Crystal record: Zr2Ge (P-62m)

The starting structure is a calculated one from the Alexandria database (agm002278250).

Method
r2SCAN: meta-GGA DFT (VASP), gave the structure
PBEsol: plane-wave DFT (Quantum ESPRESSO), relaxed for itself
SevenNet-l3i5: machine-learned potential, relaxed for itself
OFR2: meta-GGA DFT (VASP), at the r2SCAN geometry

Computing times, on virtual CPUs of a shared Intel Xeon server
Method | k-points | One run
r2SCAN (VASP) | 5×5×8 | not given
r2SCAN (GPAW) | 5×5×8 | 9.3 min on 8 CPUs
PBEsol (Quantum ESPRESSO) | 5×5×8 | not given
OFR2 (VASP) | 5×5×8 | not given
r2SCAN+rVV10 (VASP) | 5×5×8 | not given
SevenNet-l3i5 | n/a | under 1 s on 1 CPU
One run is the wall time to compute the 9-atom cell from scratch, at fixed geometry with those k-points, plus any analysis of its bands, orbitals and charges, which differs between methods.

OFR2 is an orbital-free form of r2SCAN, made for metals, which takes the density's Laplacian in place of the kinetic energy density. The density of states is a broadened average over interpolated bands, and can be 20% or more from the value at the Fermi level itself.

Properties
Method | Formation energy (eV/atom) | Volume per atom (Å³) | Bulk modulus (GPa) | Density of states within 0.4 eV of E_F (states/eV per atom)
r2SCAN | −0.788 | 20.33 | n/a | 0.63
PBEsol | −0.775 | 19.74 | n/a | 0.74
SevenNet-l3i5 | −0.708 | 20.51 | 116 | n/a
OFR2 | n/a | n/a | n/a | 0.70

It has no band gap in r2SCAN, and the states at the Fermi level are mainly Zr d.

Stability
At 0 K, SevenNet-l3i5 finds no imaginary vibration in a supercell of 18 atoms.

Structure
The crystal is hexagonal (P-62m). Its primitive cell in fractional coordinates:
a, b, c = 7.447, 7.447, 3.81 Å; α, β, γ = 90°, 90°, 120°
Ge 0 0 0
Ge 0.3333 0.6667 0.5
Ge 0.6667 0.3333 0.5
Zr 0.4043 0 0
Zr 0.5957 0.5957 0
Zr 0 0.4043 0
Zr 0.7428 0 0.5
Zr 0.2572 0.2572 0.5
Zr 0 0.7428 0.5